Relaxed structures: TiWSi4

In TiWSi4, every Ti atom was replaced by Zr or Hf. Each began in the structure of TiWSi4, and the atoms and the lattice relaxed within its symmetry.

TiWSi4 (F222), relaxed in PBE (VASP):
{"group": "F222", "cell": {"a": 4.687, "b": 8.307, "c": 8.562}, "sites": [["Si", "8f", 0, 0.151, 0], ["Si", "8i", 0.25, 0.0915, 0.25], ["Ti", "4b", 0, 0, 0.5], ["W", "4d", 0.25, 0.25, 0.75]]}

TiWSi4 (F222), relaxed in MS2 (VASP):
{"group": "F222", "cell": {"a": 4.66, "b": 8.253, "c": 8.495}, "sites": [["Si", "8f", 0, 0.1507, 0], ["Si", "8i", 0.25, 0.0915, 0.25], ["Ti", "4b", 0, 0, 0.5], ["W", "4d", 0.25, 0.25, 0.75]]}

ZrWSi4 (F222), relaxed in PBE (VASP):
{"group": "F222", "cell": {"a": 4.849, "b": 8.616, "c": 8.683}, "sites": [["Si", "8f", 0, 0.1499, 0], ["Si", "8i", 0.25, 0.1008, 0.25], ["W", "4d", 0.25, 0.25, 0.75], ["Zr", "4b", 0, 0, 0.5]]}

ZrWSi4 (F222), relaxed in MS2 (VASP):
{"group": "F222", "cell": {"a": 4.823, "b": 8.549, "c": 8.621}, "sites": [["Si", "8f", 0, 0.15, 0], ["Si", "8i", 0.25, 0.1002, 0.25], ["W", "4d", 0.25, 0.25, 0.75], ["Zr", "4b", 0, 0, 0.5]]}

HfWSi4 (F222), relaxed in PBE (VASP):
{"group": "F222", "cell": {"a": 4.822, "b": 8.586, "c": 8.658}, "sites": [["Hf", "4b", 0, 0, 0.5], ["Si", "8f", 0, 0.1496, 0], ["Si", "8i", 0.25, 0.1004, 0.25], ["W", "4d", 0.25, 0.25, 0.75]]}

HfWSi4 (F222), relaxed in MS2 (VASP):
{"group": "F222", "cell": {"a": 4.786, "b": 8.48, "c": 8.591}, "sites": [["Hf", "4b", 0, 0, 0.5], ["Si", "8f", 0, 0.1501, 0], ["Si", "8i", 0.25, 0.0986, 0.25], ["W", "4d", 0.25, 0.25, 0.75]]}

ZrWSi4 (F222), held on the lattice of TiWSi4, relaxed in PBE (VASP):
{"group": "F222", "cell": {"a": 4.687, "b": 8.307, "c": 8.562}, "sites": [["Si", "8f", 0, 0.1527, 0], ["Si", "8i", 0.25, 0.0969, 0.25], ["W", "4d", 0.25, 0.25, 0.75], ["Zr", "4b", 0, 0, 0.5]]}

ZrWSi4 (F222), held on the lattice of TiWSi4, relaxed in MS2 (VASP):
{"group": "F222", "cell": {"a": 4.66, "b": 8.253, "c": 8.495}, "sites": [["Si", "8f", 0, 0.1527, 0], ["Si", "8i", 0.25, 0.0965, 0.25], ["W", "4d", 0.25, 0.25, 0.75], ["Zr", "4b", 0, 0, 0.5]]}
